Relaxed structures from a DFT study of As on N's site in AlN (P63mc)

They can include metastable forms and reference structures, such as a clean host or a free molecule. Learned potentials proposed many of the starting structures, and made any amorphous part.

A periodic cell (Al78AsN77), relaxed in r2SCAN:
156
Lattice="10.8748 2.6908 4.9791 6.2141 5.3816 -9.9581 -1.5535 8.0724 9.9581" pbc="T T T"
Al 8.037 6.13 -7.341
N 10.89 6.276 -5.556
N 4.595 6.249 -5.482
N 7.825 6.249 -5.478
Al 6.209 7.182 -5.037
Al 12.435 7.178 -4.971
Al 4.651 4.459 -4.936
Al 9.352 7.186 -4.936
N 15.479 7.104 -3.074
N 6.207 7.182 -3.106
N 12.413 7.171 -3.067
N 7.767 9.876 -3.053
N 10.838 9.875 -3.083
N 13.883 9.858 -3.078
N 4.656 4.474 -3.05
N 7.757 4.481 -3.049
N 9.327 7.184 -3.049
Al 3.1 3.583 -2.476
Al 6.206 3.579 -2.473
Al 13.945 6.231 -2.483
Al 4.662 6.283 -2.497
Al 7.754 6.289 -2.504
Al 10.867 6.276 -2.471
Al 6.206 8.97 -2.496
Al 9.307 8.977 -2.473
Al 12.358 8.97 -2.482
Al 15.267 8.821 -2.366
N 1.61 0.867 -0.689
N 3.092 3.582 -0.574
N 6.202 3.584 -0.582
N 4.66 6.28 -0.593
N 7.753 6.289 -0.605
N 10.871 6.278 -0.572
N 13.976 6.27 -0.59
N 6.207 8.971 -0.59
N 9.316 8.975 -0.584
N 12.408 8.974 -0.584
N 4.663 11.681 -0.573
N 7.776 11.658 -0.582
N 10.877 11.659 -0.586
N 13.984 11.661 -0.58
Al 3.11 1.783 0.003
Al 4.649 4.487 0.005
Al 7.747 4.5 -0.017
Al 10.873 4.485 0.007
Al 3.113 7.183 0
Al 6.207 7.18 0.003
Al 9.304 7.181 -0.017
Al 12.433 7.181 -0.008
Al 4.664 9.881 0.008
Al 7.762 9.864 0.001
Al 10.862 9.869 0.012
Al 13.946 9.879 0.045
Al 6.228 12.567 0.006
Al 9.327 12.556 0.007
Al 12.427 12.558 0.003
As 0.003 1.795 1.854
N 3.208 1.783 1.907
N 4.654 4.487 1.905
N 7.744 4.5 1.872
N 10.875 4.485 1.922
N 1.588 4.574 1.905
N 3.131 7.205 1.898
N 6.214 7.178 1.904
N 9.304 7.181 1.871
N 12.447 7.191 1.88
N 7.779 9.84 1.9
N 4.669 9.881 1.907
N 10.876 9.862 1.909
N 13.971 9.88 1.931
N 6.277 12.486 1.909
N 9.341 12.549 1.911
N 12.429 12.555 1.904
N 15.521 12.572 1.931
Al 9.275 3.57 2.417
Al 10.874 6.326 2.417
Al 3.098 3.586 2.495
Al 6.209 3.592 2.487
Al 1.586 6.341 2.493
Al 4.664 6.281 2.491
Al 7.766 6.281 2.488
Al 3.12 8.985 2.488
Al 6.215 8.97 2.492
Al 9.325 8.959 2.492
Al 12.428 8.973 2.505
Al 7.81 11.608 2.501
Al 4.665 11.677 2.498
Al 10.887 11.653 2.5
Al 13.977 11.669 2.513
Al 9.393 14.344 2.502
Al 12.445 14.345 2.497
N 9.264 3.561 4.286
N 10.872 6.343 4.286
N 3.097 3.587 4.398
N 6.202 3.586 4.387
N 1.568 6.296 4.392
N 4.664 6.282 4.391
N 7.774 6.274 4.394
N 3.115 8.976 4.386
N 6.215 8.969 4.394
N 9.321 8.976 4.39
N 12.43 8.98 4.398
N 4.661 11.67 4.402
N 7.777 11.652 4.401
N 10.875 11.66 4.397
N 13.984 11.671 4.406
N 12.428 14.346 4.394
N -0.006 3.664 4.475
Al 10.875 4.486 4.571
Al 1.572 4.511 5.019
Al 4.653 4.489 4.976
Al 7.763 4.476 4.975
Al 3.118 7.187 4.986
Al 6.22 7.174 4.984
Al 9.328 7.18 4.976
Al 12.415 7.182 4.982
Al 1.561 9.864 4.97
Al 4.665 9.871 4.981
Al 7.768 9.862 4.985
Al 10.874 9.868 4.984
Al 6.222 12.531 5.023
Al 9.325 12.556 4.99
Al 12.426 12.555 4.987
Al 13.975 15.26 4.982
N 0.005 7.155 6.858
N 3.107 7.183 6.883
N 6.212 7.177 6.883
N 9.278 7.265 6.879
N 1.573 9.874 6.857
N 4.66 9.866 6.879
N 7.745 9.898 6.883
N 10.87 9.878 6.888
N 12.413 12.531 6.885
N 9.313 12.56 6.892
Al 0.041 8.947 7.401
Al 1.558 6.283 7.482
Al 4.658 6.283 7.472
Al 7.771 6.277 7.474
Al 3.113 8.973 7.475
Al 6.209 8.97 7.468
Al 9.289 9.028 7.472
Al 7.758 11.675 7.488
Al 10.862 11.66 7.479
Al 10.87 6.589 7.591
N 3.118 8.966 9.372
N 6.212 8.967 9.364
N 9.314 8.984 9.367
N 7.761 11.668 9.386
N 10.871 11.661 9.381
Al 10.877 9.859 9.949
Al 9.295 7.203 10.003
Al 4.665 9.866 9.962
Al 7.759 9.866 9.951
N 7.774 9.849 11.837
N 4.699 9.87 11.859
Al 9.325 8.982 12.463

A periodic cell (Al78AsN77, charge +2, atomic moments summing to 1.3 μB), relaxed in r2SCAN:
156
Lattice="10.8748 2.6908 4.9791 6.2141 5.3816 -9.9581 -1.5535 8.0724 9.9581" pbc="T T T"
Al 8.086 6.097 -7.358
N 10.884 6.276 -5.554
N 4.63 6.276 -5.522
N 7.8 6.264 -5.52
Al 6.218 7.176 -4.978
Al 12.431 7.178 -4.964
Al 4.667 4.463 -4.94
Al 9.352 7.187 -4.935
N 4.657 4.487 -3.059
N 6.213 7.18 -3.085
N 12.417 7.177 -3.056
N 15.512 7.16 -3.075
N 7.759 9.862 -3.063
N 10.829 9.877 -3.081
N 13.875 9.881 -3.082
N 7.759 4.49 -3.047
N 9.329 7.175 -3.048
Al 3.11 3.588 -2.478
Al 6.206 3.585 -2.47
Al 13.948 6.236 -2.484
Al 4.664 6.283 -2.477
Al 7.762 6.287 -2.479
Al 10.871 6.269 -2.452
Al 6.206 8.969 -2.476
Al 9.304 8.971 -2.47
Al 12.339 8.976 -2.48
Al 15.189 8.836 -2.357
N 1.615 0.861 -0.675
N 3.095 3.58 -0.578
N 6.203 3.584 -0.578
N 4.659 6.279 -0.582
N 7.756 6.288 -0.585
N 13.989 6.286 -0.593
N 6.209 8.972 -0.58
N 9.322 8.973 -0.581
N 12.421 8.979 -0.586
N 4.664 11.677 -0.575
N 7.781 11.652 -0.584
N 10.877 11.658 -0.586
N 13.977 11.665 -0.581
N 10.877 6.273 -0.538
Al 3.132 1.786 -0.005
Al 4.653 4.487 0.008
Al 7.742 4.499 -0.007
Al 10.877 4.485 0.045
Al 3.112 7.183 0.002
Al 6.205 7.181 0.011
Al 9.303 7.186 -0.007
Al 12.442 7.19 -0.003
Al 4.663 9.875 0.012
Al 7.766 9.86 0.008
Al 10.866 9.873 0.016
Al 13.947 9.893 0.048
Al 6.235 12.542 -0.001
Al 9.33 12.552 0.009
Al 12.418 12.562 0.009
As 0.034 1.78 1.729
N 3.207 1.783 1.9
N 1.555 4.514 1.902
N 4.645 4.485 1.907
N 7.735 4.502 1.888
N 3.121 7.189 1.899
N 6.206 7.18 1.907
N 9.297 7.188 1.887
N 12.452 7.195 1.89
N 7.775 9.838 1.905
N 4.662 9.88 1.909
N 10.878 9.861 1.914
N 13.982 9.877 1.927
N 6.274 12.482 1.902
N 9.338 12.549 1.915
N 12.431 12.553 1.91
N 15.528 12.564 1.926
N 10.879 4.483 2.042
Al 9.231 3.544 2.407
Al 10.873 6.377 2.407
Al 3.11 3.577 2.503
Al 6.196 3.591 2.494
Al 1.579 6.331 2.493
Al 4.662 6.279 2.496
Al 7.752 6.289 2.493
Al 3.119 8.975 2.493
Al 6.211 8.969 2.498
Al 9.323 8.971 2.499
Al 12.433 8.983 2.507
Al 7.817 11.6 2.505
Al 4.676 11.664 2.506
Al 10.887 11.652 2.505
Al 13.979 11.667 2.517
Al 9.404 14.34 2.503
Al 12.441 14.336 2.502
Al 10.885 4.479 4.238
N 9.27 3.568 4.322
N 10.869 6.333 4.322
N -0.012 3.619 4.435
N 3.097 3.582 4.396
N 6.2 3.586 4.393
N 1.562 6.275 4.384
N 4.659 6.279 4.392
N 7.767 6.279 4.395
N 3.113 8.97 4.387
N 6.215 8.975 4.397
N 9.318 8.978 4.398
N 12.428 8.975 4.404
N 4.665 11.67 4.401
N 7.774 11.662 4.403
N 10.873 11.659 4.405
N 13.982 11.67 4.41
N 12.428 14.349 4.404
Al 1.575 4.496 5.015
Al 4.65 4.491 4.98
Al 7.742 4.492 4.973
Al 3.114 7.181 4.985
Al 6.207 7.181 4.982
Al 9.303 7.191 4.974
Al 12.43 7.184 4.971
Al 1.573 9.873 4.967
Al 4.663 9.867 4.984
Al 7.763 9.871 4.992
Al 10.872 9.87 4.99
Al 6.22 12.532 5.025
Al 9.326 12.556 5.003
Al 12.423 12.553 4.99
Al 13.978 15.245 4.973
N 0.01 7.142 6.859
N 3.099 7.181 6.881
N 6.196 7.188 6.881
N 9.254 7.264 6.876
N 1.586 9.881 6.857
N 4.66 9.875 6.879
N 7.739 9.91 6.893
N 10.87 9.873 6.899
N 12.42 12.539 6.892
N 9.317 12.558 6.908
Al 0.097 8.915 7.382
Al 1.565 6.267 7.481
Al 4.649 6.287 7.473
Al 7.735 6.299 7.481
Al 3.125 8.97 7.473
Al 6.203 8.979 7.472
Al 9.276 9.044 7.475
Al 7.758 11.685 7.506
Al 10.865 11.663 7.497
Al 10.816 6.649 7.6
N 3.121 8.962 9.369
N 6.214 8.969 9.368
N 9.317 8.97 9.369
N 7.77 11.671 9.422
N 10.87 11.662 9.413
Al 10.879 9.847 9.949
Al 9.284 7.192 10.005
Al 4.667 9.864 9.963
Al 7.759 9.856 9.955
N 7.774 9.842 11.848
N 4.701 9.873 11.864
Al 9.328 8.972 12.462

A periodic cell (Al78AsN77, charge +4, atomic moments summing to 1.3 μB), relaxed in r2SCAN:
156
Lattice="10.8748 2.6908 4.9791 6.2141 5.3816 -9.9581 -1.5535 8.0724 9.9581" pbc="T T T"
Al 8.24 6.013 -7.18
N 4.682 6.285 -5.572
N 10.886 6.267 -5.516
N 7.816 6.255 -5.444
Al 12.442 7.181 -4.954
Al 4.685 4.482 -4.933
Al 6.234 7.173 -4.948
Al 9.374 7.202 -4.879
N 4.663 4.494 -3.056
N 15.543 7.133 -3.094
N 6.218 7.182 -3.072
N 12.434 7.182 -3.051
N 7.761 9.876 -3.052
N 10.864 9.883 -3.071
N 13.975 9.863 -3.104
N 7.765 4.476 -3.01
N 9.335 7.188 -3.012
Al 3.117 3.603 -2.47
Al 6.2 3.575 -2.459
Al 13.962 6.245 -2.493
Al 4.67 6.287 -2.463
Al 7.763 6.287 -2.469
Al 6.216 8.969 -2.46
Al 9.32 8.995 -2.46
Al 12.385 8.985 -2.487
Al 10.881 6.294 -2.447
Al 15.274 8.8 -2.397
N 3.092 3.576 -0.573
N 6.183 3.575 -0.573
N 4.661 6.279 -0.575
N 7.755 6.29 -0.582
N 14.007 6.313 -0.604
N 6.213 8.981 -0.57
N 9.319 9.006 -0.576
N 12.441 8.995 -0.595
N 4.672 11.678 -0.574
N 7.744 11.7 -0.561
N 10.863 11.671 -0.576
N 13.983 11.657 -0.591
N 10.876 6.31 -0.533
N 1.368 1.007 -0.134
Al 4.652 4.495 0.018
Al 7.712 4.501 -0.021
Al 10.789 4.536 -0.038
Al 3.119 7.184 0.009
Al 6.204 7.187 0.017
Al 9.283 7.22 -0.02
Al 12.46 7.215 -0.015
Al 4.662 9.866 0.02
Al 7.76 9.878 0.015
Al 10.876 9.883 0.016
Al 13.976 9.889 0.032
Al 12.418 12.548 0.013
Al 9.32 12.559 0.032
Al 3.142 1.832 0.082
Al 6.2 12.514 0.085
As 0.334 1.602 1.393
N 1.59 4.505 1.885
N 4.649 4.487 1.915
N 7.717 4.504 1.87
N 3.127 7.185 1.902
N 6.207 7.182 1.91
N 9.287 7.21 1.871
N 12.475 7.217 1.875
N 7.774 9.848 1.913
N 4.67 9.874 1.916
N 10.882 9.864 1.917
N 14.001 9.877 1.914
N 12.432 12.536 1.914
N 9.331 12.553 1.942
N 15.542 12.553 1.917
N 3.208 1.792 1.979
N 10.852 4.5 2.018
N 6.267 12.483 1.981
Al 9.166 3.498 2.35
Al 10.879 6.458 2.352
Al 3.134 3.601 2.547
Al 6.19 3.59 2.497
Al 1.598 6.319 2.489
Al 4.669 6.283 2.502
Al 7.75 6.292 2.479
Al 3.133 8.963 2.494
Al 6.216 8.962 2.507
Al 9.326 8.983 2.506
Al 12.449 9.005 2.506
Al 4.671 11.629 2.55
Al 10.893 11.646 2.525
Al 13.989 11.662 2.518
Al 9.441 14.331 2.549
Al 12.438 14.311 2.505
Al 7.842 11.576 2.552
Al 10.823 4.515 3.955
N 9.274 3.562 4.271
N 10.873 6.332 4.272
N 0.013 3.58 4.391
N 3.114 3.583 4.429
N 6.209 3.584 4.396
N 1.574 6.255 4.38
N 4.664 6.281 4.398
N 7.773 6.275 4.379
N 3.131 8.961 4.387
N 6.225 8.97 4.406
N 9.328 8.976 4.411
N 12.431 8.982 4.406
N 4.668 11.656 4.433
N 7.782 11.663 4.444
N 10.875 11.66 4.43
N 13.983 11.671 4.415
N 12.429 14.339 4.41
Al 7.759 4.491 4.946
Al 9.312 7.177 4.947
Al 1.658 9.927 4.94
Al 1.586 4.482 5.028
Al 4.67 4.5 4.995
Al 3.121 7.172 4.996
Al 6.217 7.174 4.983
Al 12.433 7.192 4.953
Al 4.678 9.848 5.007
Al 7.769 9.855 5.007
Al 10.879 9.873 5.008
Al 9.338 12.547 5.049
Al 12.428 12.545 5.012
Al 13.98 15.236 4.953
Al 6.218 12.504 5.08
N -0.003 7.135 6.854
N 3.094 7.184 6.893
N 6.218 7.168 6.883
N 9.319 7.176 6.855
N 1.583 9.899 6.857
N 4.649 9.86 6.901
N 7.751 9.872 6.905
N 10.876 9.868 6.937
N 12.416 12.53 6.936
N 9.33 12.553 6.974
Al 1.56 6.284 7.499
Al 4.654 6.291 7.483
Al 7.759 6.279 7.475
Al 3.104 8.965 7.494
Al 6.197 8.957 7.477
Al 9.29 8.988 7.46
Al 7.755 11.651 7.511
Al 10.874 11.65 7.541
Al 10.893 6.593 7.564
N 9.309 8.932 9.351
N 3.064 8.97 9.395
N 6.194 8.954 9.37
N 7.743 11.648 9.426
N 10.866 11.666 9.588
Al 10.874 9.748 9.917
Al 7.749 9.82 9.941
Al 9.296 7.156 9.993
Al 4.655 9.86 9.967
Al 10.918 11.636 11.729
N 7.772 9.809 11.834
N 4.703 9.867 11.87
Al 9.327 8.953 12.464

A periodic cell (Al78AsN77, charge -1, atomic moments summing to 0.4 μB), relaxed in r2SCAN:
156
Lattice="10.8748 2.6908 4.9791 6.2141 5.3816 -9.9581 -1.5535 8.0724 9.9581" pbc="T T T"
Al 8.206 6.031 -7.285
N 4.592 6.247 -5.479
N 10.916 6.285 -5.5
N 7.807 6.258 -5.412
Al 6.208 7.182 -5.027
Al 12.45 7.181 -4.955
Al 4.658 4.46 -4.935
Al 9.354 7.177 -4.921
N 15.473 7.104 -3.07
N 6.197 7.187 -3.088
N 7.772 9.875 -3.054
N 10.845 9.869 -3.083
N 13.902 9.856 -3.074
N 4.663 4.472 -3.048
N 7.755 4.471 -3.026
N 9.328 7.189 -3.028
N 12.42 7.174 -3.048
Al 3.103 3.584 -2.483
Al 6.207 3.57 -2.459
Al 13.947 6.232 -2.475
Al 4.661 6.28 -2.489
Al 7.75 6.288 -2.507
Al 10.868 6.277 -2.468
Al 6.212 8.973 -2.485
Al 9.31 8.98 -2.461
Al 12.371 8.971 -2.477
Al 15.307 8.835 -2.374
N 1.609 0.866 -0.698
N 3.094 3.596 -0.594
N 6.198 3.574 -0.567
N 4.662 6.28 -0.584
N 7.752 6.286 -0.599
N 10.87 6.279 -0.568
N 13.978 6.268 -0.581
N 6.216 8.98 -0.579
N 9.314 8.98 -0.571
N 12.411 8.974 -0.58
N 10.893 11.648 -0.604
N 4.654 11.67 -0.594
N 7.781 11.66 -0.598
N 13.987 11.658 -0.577
Al 3.112 1.793 -0.011
Al 4.648 4.485 0.013
Al 7.744 4.495 -0.009
Al 10.868 4.485 0.006
Al 3.114 7.179 0.007
Al 6.209 7.186 0.008
Al 9.302 7.182 -0.011
Al 12.432 7.18 -0.006
Al 4.665 9.88 0.013
Al 7.765 9.885 0.031
Al 10.865 9.868 0.018
Al 13.949 9.874 0.048
Al 9.34 12.548 -0.01
Al 6.22 12.558 -0.007
Al 12.428 12.554 0.009
As 0.117 1.729 1.919
N 3.226 1.855 1.85
N 4.661 4.503 1.911
N 7.741 4.491 1.882
N 10.871 4.484 1.914
N 1.583 4.58 1.907
N 3.129 7.202 1.904
N 6.223 7.19 1.908
N 9.303 7.185 1.88
N 12.444 7.182 1.881
N 10.889 9.847 1.913
N 4.66 9.868 1.911
N 7.788 9.881 1.927
N 13.972 9.875 1.936
N 6.225 12.431 1.854
N 9.41 12.507 1.859
N 12.448 12.549 1.908
N 15.528 12.566 1.931
Al 9.278 3.57 2.43
Al 10.871 6.318 2.429
Al 3.101 3.594 2.488
Al 6.197 3.571 2.492
Al 1.582 6.339 2.496
Al 4.673 6.29 2.493
Al 7.766 6.278 2.489
Al 3.118 8.982 2.493
Al 6.228 8.991 2.496
Al 9.321 8.973 2.499
Al 12.433 8.961 2.51
Al 10.908 11.639 2.498
Al 4.659 11.67 2.492
Al 7.817 11.716 2.538
Al 13.988 11.666 2.52
Al 9.298 14.283 2.538
Al 12.427 14.342 2.502
N 9.275 3.563 4.302
N 10.876 6.327 4.301
N 3.1 3.583 4.399
N 6.212 3.587 4.396
N 1.569 6.293 4.394
N 4.667 6.278 4.394
N 7.778 6.274 4.396
N 3.116 8.974 4.39
N 6.218 8.963 4.399
N 9.327 8.964 4.4
N 12.43 8.977 4.404
N 4.665 11.668 4.404
N 10.876 11.659 4.402
N 13.985 11.666 4.412
N 12.436 14.345 4.401
N -0.006 3.664 4.476
N 7.78 11.624 4.457
Al 10.885 4.477 4.638
Al 1.573 4.503 5.019
Al 4.656 4.48 4.975
Al 7.77 4.478 4.978
Al 3.12 7.184 4.983
Al 6.222 7.171 4.984
Al 9.335 7.171 4.981
Al 12.419 7.178 4.986
Al 7.773 9.846 5
Al 1.561 9.861 4.97
Al 4.671 9.87 4.98
Al 10.873 9.868 4.988
Al 6.229 12.533 5.039
Al 9.318 12.558 5.003
Al 12.426 12.556 4.99
Al 13.982 15.255 4.987
N 0.001 7.154 6.855
N 3.113 7.177 6.876
N 6.222 7.172 6.883
N 9.292 7.247 6.884
N 1.572 9.872 6.854
N 4.662 9.861 6.878
N 7.746 9.877 6.902
N 10.869 9.879 6.893
N 12.412 12.53 6.89
N 9.314 12.557 6.909
Al 0.034 8.948 7.401
Al 1.559 6.284 7.477
Al 4.666 6.277 7.464
Al 7.779 6.272 7.477
Al 3.112 8.968 7.469
Al 6.206 8.963 7.48
Al 9.295 9.014 7.48
Al 7.759 11.663 7.49
Al 10.862 11.66 7.486
Al 10.88 6.543 7.582
N 3.116 8.96 9.355
N 6.202 8.964 9.376
N 9.312 8.979 9.374
N 7.757 11.664 9.39
N 10.869 11.658 9.385
Al 9.3 7.197 10.005
Al 4.645 9.852 9.992
Al 7.752 9.863 9.954
Al 10.876 9.855 9.951
N 7.762 9.851 11.839
N 4.664 9.843 11.886
Al 9.315 8.978 12.455

A periodic cell (Al78AsN77, charge +1, atomic moments summing to 0.6 μB), relaxed in r2SCAN:
156
Lattice="10.8748 2.6908 4.9791 6.2141 5.3816 -9.9581 -1.5535 8.0724 9.9581" pbc="T T T"
Al 8.065 6.105 -7.376
N 10.882 6.274 -5.555
N 4.609 6.254 -5.507
N 7.799 6.26 -5.522
Al 6.204 7.175 -5.003
Al 12.429 7.175 -4.965
Al 4.653 4.457 -4.939
Al 9.344 7.186 -4.944
N 4.658 4.48 -3.054
N 7.757 4.489 -3.052
N 15.474 7.089 -3.071
N 6.204 7.182 -3.099
N 9.316 7.178 -3.053
N 12.405 7.168 -3.058
N 7.756 9.866 -3.07
N 10.827 9.874 -3.084
N 13.872 9.859 -3.075
Al 3.107 3.589 -2.478
Al 6.208 3.583 -2.473
Al 13.936 6.219 -2.481
Al 4.658 6.282 -2.489
Al 7.749 6.288 -2.491
Al 10.857 6.272 -2.461
Al 6.204 8.969 -2.487
Al 9.299 8.973 -2.478
Al 12.342 8.969 -2.483
Al 15.234 8.799 -2.38
N 1.61 0.869 -0.661
N 3.096 3.584 -0.578
N 6.205 3.585 -0.58
N 4.658 6.28 -0.589
N 7.753 6.285 -0.594
N 10.867 6.273 -0.551
N 13.973 6.273 -0.586
N 6.208 8.972 -0.587
N 9.315 8.972 -0.588
N 12.41 8.973 -0.586
N 4.663 11.674 -0.577
N 7.776 11.655 -0.589
N 10.874 11.657 -0.587
N 13.979 11.66 -0.583
Al 3.129 1.791 0.005
Al 4.655 4.489 0.006
Al 7.746 4.497 -0.006
Al 10.87 4.486 0.038
Al 3.113 7.189 0.001
Al 6.205 7.181 0.006
Al 9.299 7.184 -0.01
Al 12.432 7.185 -0.004
Al 4.662 9.873 0.011
Al 7.763 9.862 0.002
Al 10.861 9.869 0.01
Al 13.947 9.88 0.038
Al 6.229 12.545 0.005
Al 9.326 12.554 0.004
Al 12.421 12.558 0.003
As -0.015 1.785 1.849
N 3.212 1.785 1.904
N 4.656 4.489 1.905
N 7.745 4.497 1.889
N 1.595 4.582 1.898
N 3.133 7.208 1.897
N 6.213 7.177 1.905
N 9.302 7.184 1.882
N 12.45 7.196 1.887
N 7.778 9.836 1.899
N 4.668 9.876 1.908
N 10.874 9.862 1.906
N 13.976 9.879 1.922
N 6.274 12.473 1.902
N 9.337 12.548 1.909
N 12.429 12.553 1.904
N 15.526 12.563 1.917
N 10.878 4.486 2.009
Al 9.255 3.555 2.427
Al 10.876 6.362 2.416
Al 3.105 3.59 2.494
Al 6.202 3.588 2.492
Al 4.663 6.283 2.493
Al 7.759 6.284 2.492
Al 1.589 6.353 2.493
Al 3.118 8.985 2.492
Al 6.214 8.968 2.495
Al 9.323 8.967 2.495
Al 12.431 8.984 2.503
Al 7.813 11.599 2.5
Al 4.662 11.663 2.502
Al 10.885 11.652 2.5
Al 13.978 11.668 2.509
Al 9.4 14.342 2.503
Al 12.44 14.338 2.5
N 9.28 3.568 4.337
N 10.875 6.351 4.31
N -0.007 3.629 4.42
N 3.098 3.584 4.393
N 6.202 3.583 4.391
Al 10.89 4.501 4.387
N 1.561 6.29 4.39
N 4.661 6.282 4.392
N 7.771 6.276 4.396
N 3.111 8.975 4.389
N 6.217 8.97 4.396
N 9.318 8.982 4.392
N 12.43 8.987 4.395
N 4.66 11.667 4.403
N 7.772 11.66 4.399
N 10.872 11.662 4.398
N 13.982 11.674 4.402
N 12.424 14.346 4.398
Al 1.57 4.501 5.003
Al 4.651 4.49 4.977
Al 7.746 4.486 4.986
Al 3.114 7.185 4.985
Al 6.212 7.177 4.986
Al 9.311 7.194 4.976
Al 12.433 7.199 4.98
Al 1.564 9.866 4.975
Al 4.664 9.866 4.983
Al 7.764 9.87 4.99
Al 10.872 9.874 4.988
Al 6.216 12.532 5.018
Al 9.323 12.555 4.998
Al 12.422 12.552 4.991
Al 13.975 15.236 4.992
N 0.006 7.15 6.865
N 3.103 7.181 6.881
N 6.206 7.178 6.883
N 9.265 7.27 6.874
N 1.577 9.876 6.866
N 4.661 9.871 6.881
N 7.739 9.904 6.889
N 10.866 9.878 6.895
N 12.407 12.524 6.891
N 9.309 12.559 6.903
Al 0.072 8.927 7.401
Al 1.563 6.271 7.475
Al 4.653 6.283 7.471
Al 7.757 6.28 7.475
Al 10.867 6.629 7.545
Al 3.121 8.97 7.472
Al 6.206 8.971 7.47
Al 9.28 9.037 7.474
Al 7.753 11.679 7.497
Al 10.856 11.66 7.492
N 3.12 8.966 9.369
N 6.214 8.967 9.367
N 9.314 8.977 9.369
N 7.765 11.669 9.408
N 10.863 11.664 9.405
Al 9.293 7.191 9.988
Al 4.668 9.865 9.963
Al 7.759 9.86 9.957
Al 10.874 9.855 9.953
N 7.773 9.848 11.851
N 4.701 9.87 11.86
Al 9.326 8.969 12.46

A periodic cell (Al78AsN77, charge +3, atomic moments summing to 0.6 μB), relaxed in r2SCAN:
156
Lattice="10.8748 2.6908 4.9791 6.2141 5.3816 -9.9581 -1.5535 8.0724 9.9581" pbc="T T T"
Al 8.167 6.056 -7.226
N 4.68 6.286 -5.586
N 10.904 6.258 -5.509
N 7.834 6.243 -5.437
Al 6.247 7.163 -4.968
Al 12.448 7.177 -4.958
Al 4.688 4.485 -4.945
Al 9.379 7.186 -4.895
N 4.663 4.491 -3.064
N 15.548 7.137 -3.099
N 6.219 7.181 -3.083
N 12.439 7.181 -3.053
N 7.76 9.876 -3.06
N 10.858 9.882 -3.075
N 13.95 9.866 -3.108
N 7.766 4.47 -3.016
N 9.34 7.187 -3.018
Al 3.116 3.599 -2.471
Al 6.201 3.573 -2.466
Al 13.973 6.25 -2.497
Al 4.673 6.284 -2.472
Al 7.767 6.283 -2.485
Al 10.885 6.291 -2.454
Al 6.217 8.966 -2.466
Al 9.317 8.992 -2.468
Al 12.383 8.985 -2.491
Al 15.289 8.826 -2.429
N 3.091 3.571 -0.574
N 6.182 3.572 -0.579
N 4.663 6.276 -0.581
N 7.754 6.289 -0.595
N 14.009 6.307 -0.607
N 6.215 8.979 -0.575
N 9.318 9.006 -0.583
N 12.439 8.993 -0.599
N 4.678 11.679 -0.574
N 7.742 11.702 -0.562
N 10.863 11.669 -0.58
N 13.983 11.657 -0.596
N 10.877 6.305 -0.54
N 1.35 1.016 -0.093
Al 4.649 4.489 0.015
Al 7.713 4.499 -0.028
Al 10.789 4.534 -0.026
Al 3.122 7.181 0.005
Al 6.207 7.185 0.011
Al 9.283 7.217 -0.028
Al 12.46 7.211 -0.02
Al 4.667 9.869 0.019
Al 7.762 9.881 0.017
Al 10.876 9.881 0.012
Al 13.98 9.886 0.022
Al 12.42 12.547 0.01
Al 9.319 12.558 0.037
Al 3.13 1.827 0.11
Al 6.201 12.525 0.114
As 0.294 1.626 1.492
N 1.587 4.499 1.879
N 4.649 4.487 1.911
N 7.714 4.503 1.857
N 3.125 7.182 1.9
N 6.207 7.181 1.905
N 9.287 7.205 1.858
N 12.478 7.212 1.866
N 7.784 9.839 1.913
N 4.67 9.871 1.915
N 10.887 9.859 1.912
N 14.004 9.875 1.907
N 9.347 12.543 1.942
N 12.439 12.533 1.91
N 15.545 12.553 1.912
N 3.254 1.783 1.993
N 10.846 4.501 2.031
N 6.295 12.449 1.996
Al 9.169 3.501 2.356
Al 10.879 6.448 2.358
Al 3.135 3.582 2.54
Al 6.192 3.584 2.492
Al 1.595 6.309 2.485
Al 4.669 6.279 2.497
Al 7.753 6.288 2.471
Al 3.134 8.962 2.493
Al 6.221 8.964 2.503
Al 9.33 8.975 2.502
Al 12.452 8.998 2.499
Al 4.688 11.636 2.544
Al 10.899 11.642 2.522
Al 13.994 11.66 2.513
Al 12.447 14.311 2.502
Al 7.845 11.577 2.555
Al 9.442 14.326 2.552
Al 10.788 4.531 4.046
N 9.239 3.55 4.243
N 10.867 6.364 4.245
N 0.009 3.578 4.379
N 3.111 3.578 4.425
N 6.201 3.58 4.392
N 1.573 6.255 4.378
N 4.663 6.278 4.394
N 7.772 6.275 4.373
N 3.13 8.958 4.387
N 6.225 8.968 4.403
N 9.329 8.977 4.407
N 12.437 8.981 4.401
N 4.672 11.655 4.431
N 10.886 11.654 4.427
N 13.99 11.669 4.412
N 12.436 14.333 4.409
N 7.797 11.65 4.451
Al 7.753 4.485 4.94
Al 9.314 7.179 4.943
Al 12.425 7.186 4.944
Al 1.653 9.921 4.943
Al 13.983 15.246 4.946
Al 1.581 4.475 5.016
Al 4.664 4.494 4.99
Al 3.12 7.169 4.993
Al 6.216 7.172 4.979
Al 4.678 9.85 5.003
Al 7.772 9.852 5.007
Al 10.882 9.868 5.003
Al 9.347 12.541 5.045
Al 12.433 12.543 5.009
Al 6.233 12.507 5.066
N 0 7.138 6.854
N 3.092 7.181 6.89
N 6.212 7.169 6.878
N 9.304 7.194 6.852
N 1.583 9.894 6.857
N 4.647 9.857 6.898
N 7.75 9.871 6.906
N 10.877 9.868 6.933
N 12.42 12.531 6.933
N 9.334 12.549 6.971
Al 1.557 6.284 7.501
Al 4.653 6.289 7.479
Al 7.755 6.28 7.466
Al 10.878 6.566 7.536
Al 3.102 8.962 7.497
Al 6.196 8.956 7.475
Al 9.291 8.989 7.459
Al 7.757 11.651 7.506
Al 10.877 11.65 7.539
N 9.311 8.935 9.35
N 3.059 8.969 9.395
N 6.192 8.952 9.367
N 7.745 11.648 9.42
N 10.865 11.666 9.583
Al 7.75 9.82 9.939
Al 10.875 9.754 9.919
Al 9.3 7.154 9.985
Al 4.651 9.857 9.971
N 7.778 9.808 11.825
Al 10.907 11.643 11.761
N 4.715 9.861 11.87
Al 9.33 8.956 12.465
